Relaxed structures: MgZn3O4

In MgZn3O4, a fraction x of the Zn atoms was replaced by Cd. Every composition used one cell of 16 atoms with 6 of these sites, and the atoms and the lattice relaxed.

MgZn3O4 (Pm), relaxed in WC (SIESTA):
{"group": "Pm", "cell": {"a": 5.576, "b": 3.238, "c": 10.71, "beta": 100.35}, "sites": [["Mg", "1b", 0.249, 0.5, 0.251], ["Mg", "1b", 0.5029, 0.5, 0.9995], ["O", "1a", 0.1866, 0, 0.5613], ["O", "1a", 0.4351, 0, 0.3126], ["O", "1a", 0.6882, 0, 0.0628], ["O", "1a", 0.9384, 0, 0.8126], ["O", "1b", 0.1903, 0.5, 0.063], ["O", "1b", 0.4375, 0.5, 0.8117], ["O", "1b", 0.687, 0.5, 0.5628], ["O", "1b", 0.9357, 0.5, 0.3127], ["Zn", "1a", 0.0014, 0, 0.0009], ["Zn", "1a", 0.2503, 0, 0.7485], ["Zn", "1a", 0.501, 0, 0.4998], ["Zn", "1a", 0.7479, 0, 0.251], ["Zn", "1b", 0.7506, 0.5, 0.7501], ["Zn", "1b", 0.9982, 0.5, 0.4998]]}

Mg2Zn5CdO8 (Pm), relaxed in PBEsol (VASP):
{"group": "Pm", "cell": {"a": 5.656, "b": 3.267, "c": 10.862, "beta": 100.23}, "sites": [["Cd", "1a", 0.9979, 0, 0.9966], ["Mg", "1b", 0.255, 0.5, 0.2589], ["Mg", "1b", 0.5027, 0.5, 0.0021], ["O", "1a", 0.1879, 0, 0.5603], ["O", "1a", 0.4362, 0, 0.3169], ["O", "1a", 0.667, 0, 0.0688], ["O", "1a", 0.9322, 0, 0.7928], ["O", "1b", 0.2188, 0.5, 0.0776], ["O", "1b", 0.4396, 0.5, 0.814], ["O", "1b", 0.685, 0.5, 0.5581], ["O", "1b", 0.9368, 0.5, 0.3134], ["Zn", "1a", 0.2555, 0, 0.7453], ["Zn", "1a", 0.5007, 0, 0.4997], ["Zn", "1a", 0.7448, 0, 0.2544], ["Zn", "1b", 0.7416, 0.5, 0.742], ["Zn", "1b", 0.9982, 0.5, 0.4992]]}

Mg2Zn5CdO8 (Pm), relaxed in WC (SIESTA):
{"group": "Pm", "cell": {"a": 5.659, "b": 3.273, "c": 10.88, "beta": 100.37}, "sites": [["Cd", "1a", 0.9959, 0, 0.9956], ["Mg", "1b", 0.255, 0.5, 0.2593], ["Mg", "1b", 0.5019, 0.5, 0.0019], ["O", "1a", 0.1883, 0, 0.5599], ["O", "1a", 0.4382, 0, 0.3177], ["O", "1a", 0.6678, 0, 0.0698], ["O", "1a", 0.9324, 0, 0.792], ["O", "1b", 0.216, 0.5, 0.0768], ["O", "1b", 0.4399, 0.5, 0.8127], ["O", "1b", 0.6853, 0.5, 0.5581], ["O", "1b", 0.9361, 0.5, 0.3144], ["Zn", "1a", 0.2555, 0, 0.7447], ["Zn", "1a", 0.5016, 0, 0.5003], ["Zn", "1a", 0.7461, 0, 0.2553], ["Zn", "1b", 0.7419, 0.5, 0.7415], ["Zn", "1b", 0.9981, 0.5, 0.4999]]}

Mg2Zn3Cd3O8 (Pm), relaxed in WC (SIESTA):
{"group": "Pm", "cell": {"a": 5.841, "b": 3.352, "c": 11.159, "beta": 99.62}, "sites": [["Cd", "1a", 0.0045, 0, 0.9971], ["Cd", "1a", 0.2535, 0, 0.745], ["Cd", "1a", 0.745, 0, 0.2538], ["Mg", "1b", 0.2562, 0.5, 0.2596], ["Mg", "1b", 0.5056, 0.5, 0.0013], ["O", "1a", 0.1786, 0, 0.5479], ["O", "1a", 0.418, 0, 0.3219], ["O", "1a", 0.6681, 0, 0.0559], ["O", "1a", 0.9085, 0, 0.7969], ["O", "1b", 0.2204, 0.5, 0.077], ["O", "1b", 0.4661, 0.5, 0.8213], ["O", "1b", 0.6807, 0.5, 0.5579], ["O", "1b", 0.9617, 0.5, 0.3231], ["Zn", "1a", 0.4967, 0, 0.5003], ["Zn", "1b", 0.7419, 0.5, 0.7401], ["Zn", "1b", 0.9946, 0.5, 0.5008]]}

Mg2ZnCd5O8 (Pm), relaxed in PBEsol (VASP):
{"group": "Pm", "cell": {"a": 6.001, "b": 3.418, "c": 11.456, "beta": 99.33}, "sites": [["Cd", "1a", 0.0052, 0, 0.0102], ["Cd", "1a", 0.2487, 0, 0.7465], ["Cd", "1a", 0.4931, 0, 0.4927], ["Cd", "1a", 0.7509, 0, 0.2504], ["Cd", "1b", 0.7416, 0.5, 0.7468], ["Mg", "1b", 0.2537, 0.5, 0.2508], ["Mg", "1b", 0.4986, 0.5, 0.0046], ["O", "1a", 0.1608, 0, 0.5519], ["O", "1a", 0.4118, 0, 0.3004], ["O", "1a", 0.6616, 0, 0.0559], ["O", "1a", 0.9378, 0, 0.8184], ["O", "1b", 0.2181, 0.5, 0.0768], ["O", "1b", 0.4385, 0.5, 0.8292], ["O", "1b", 0.7102, 0.5, 0.5528], ["O", "1b", 0.9672, 0.5, 0.3186], ["Zn", "1b", 0.0022, 0.5, 0.4938]]}

Mg2ZnCd5O8 (Pm), relaxed in WC (SIESTA):
{"group": "Pm", "cell": {"a": 6.011, "b": 3.435, "c": 11.476, "beta": 99.52}, "sites": [["Cd", "1a", 0.0059, 0, 0.0096], ["Cd", "1a", 0.248, 0, 0.7461], ["Cd", "1a", 0.4923, 0, 0.4936], ["Cd", "1a", 0.7515, 0, 0.2515], ["Cd", "1b", 0.7432, 0.5, 0.7469], ["Mg", "1b", 0.2536, 0.5, 0.2511], ["Mg", "1b", 0.4996, 0.5, 0.0042], ["O", "1a", 0.1597, 0, 0.5516], ["O", "1a", 0.4133, 0, 0.3012], ["O", "1a", 0.6643, 0, 0.0568], ["O", "1a", 0.9379, 0, 0.8179], ["O", "1b", 0.217, 0.5, 0.0761], ["O", "1b", 0.4385, 0.5, 0.8273], ["O", "1b", 0.7087, 0.5, 0.5528], ["O", "1b", 0.9659, 0.5, 0.3193], ["Zn", "1b", 0.0008, 0.5, 0.4942]]}

MgCd3O4 (Pm), relaxed in r2SCAN (VASP):
{"group": "Pm", "cell": {"a": 6.087, "b": 3.467, "c": 11.678, "beta": 99.34}, "sites": [["Cd", "1a", 0.0073, 0, 0.0095], ["Cd", "1a", 0.2554, 0, 0.7576], ["Cd", "1a", 0.4919, 0, 0.4888], ["Cd", "1a", 0.7422, 0, 0.2427], ["Cd", "1b", 0.0007, 0.5, 0.4926], ["Cd", "1b", 0.7408, 0.5, 0.7514], ["Mg", "1b", 0.2531, 0.5, 0.2451], ["Mg", "1b", 0.5009, 0.5, 0.0049], ["O", "1a", 0.1904, 0, 0.5677], ["O", "1a", 0.4077, 0, 0.298], ["O", "1a", 0.6613, 0, 0.052], ["O", "1a", 0.937, 0, 0.8196], ["O", "1b", 0.2216, 0.5, 0.0747], ["O", "1b", 0.4428, 0.5, 0.8349], ["O", "1b", 0.6862, 0.5, 0.56], ["O", "1b", 0.9606, 0.5, 0.3006]]}

MgCd3O4 (Pm), relaxed in PBEsol (VASP):
{"group": "Pm", "cell": {"a": 6.061, "b": 3.47, "c": 11.648, "beta": 99.59}, "sites": [["Cd", "1a", 0.0072, 0, 0.0095], ["Cd", "1a", 0.2557, 0, 0.7572], ["Cd", "1a", 0.4922, 0, 0.4891], ["Cd", "1a", 0.7423, 0, 0.2432], ["Cd", "1b", 0.0003, 0.5, 0.4929], ["Cd", "1b", 0.7419, 0.5, 0.7513], ["Mg", "1b", 0.2529, 0.5, 0.2456], ["Mg", "1b", 0.5015, 0.5, 0.0047], ["O", "1a", 0.1898, 0, 0.5673], ["O", "1a", 0.4087, 0, 0.2984], ["O", "1a", 0.6625, 0, 0.0523], ["O", "1a", 0.9375, 0, 0.8194], ["O", "1b", 0.2201, 0.5, 0.0741], ["O", "1b", 0.443, 0.5, 0.8335], ["O", "1b", 0.6858, 0.5, 0.5602], ["O", "1b", 0.9587, 0.5, 0.3012]]}

MgCd3O4 (Pm), relaxed in WC (SIESTA):
{"group": "Pm", "cell": {"a": 6.074, "b": 3.487, "c": 11.665, "beta": 99.77}, "sites": [["Cd", "1a", 0.0075, 0, 0.009], ["Cd", "1a", 0.255, 0, 0.7563], ["Cd", "1a", 0.4932, 0, 0.4906], ["Cd", "1a", 0.7419, 0, 0.2437], ["Cd", "1b", 0.7434, 0.5, 0.7517], ["Cd", "1b", 0.9997, 0.5, 0.4935], ["Mg", "1b", 0.2524, 0.5, 0.2462], ["Mg", "1b", 0.5019, 0.5, 0.0041], ["O", "1a", 0.1891, 0, 0.5664], ["O", "1a", 0.4102, 0, 0.2996], ["O", "1a", 0.6645, 0, 0.0526], ["O", "1a", 0.9378, 0, 0.8189], ["O", "1b", 0.2186, 0.5, 0.0735], ["O", "1b", 0.4425, 0.5, 0.8315], ["O", "1b", 0.6859, 0.5, 0.5605], ["O", "1b", 0.9563, 0.5, 0.3018]]}
